Relaxed structures: MoSSe

Shear strain was applied to MoSSe between [1-100] and [11-20]. The strain is the decrease of the right angle between them, in hundredths of a radian. Only the atoms relaxed in the strained cells.

MoSSe (P-6m2), +1.8% shear strain between [1-100] and [11-20], relaxed in PBE+D3(BJ) (VASP):
{"group": "Pm", "cell": {"a": 3.185, "b": 12.403, "c": 3.211, "beta": 119.22}, "sites": [["Mo", "1a", 0, 0, 0.9994], ["Mo", "1b", 0.3333, 0.5, 0.667], ["S", "2c", 0.3334, 0.1246, 0.6643], ["Se", "2c", 0.9999, 0.3629, 0.0025]]}

MoSSe (P-6m2), +3.6% shear strain between [1-100] and [11-20], relaxed in PBE+D3(BJ) (VASP):
{"group": "Pm", "cell": {"a": 3.16, "b": 12.403, "c": 3.211, "beta": 118.44}, "sites": [["Mo", "1a", 0.0002, 0, 0.9988], ["Mo", "1b", 0.3331, 0.5, 0.6672], ["S", "2c", 0.3338, 0.1246, 0.662], ["Se", "2c", 0.9995, 0.3629, 0.0049]]}

MoSSe (P-6m2), +5.4% shear strain between [1-100] and [11-20], relaxed in PBE+D3(BJ) (VASP):
{"group": "Pm", "cell": {"a": 3.136, "b": 12.403, "c": 3.212, "beta": 117.66}, "sites": [["Mo", "1a", 0.0007, 0, 0.997], ["Mo", "1b", 0.3326, 0.5, 0.6687], ["S", "2c", 0.3347, 0.1245, 0.6587], ["Se", "2c", 0.9986, 0.3629, 0.0085]]}
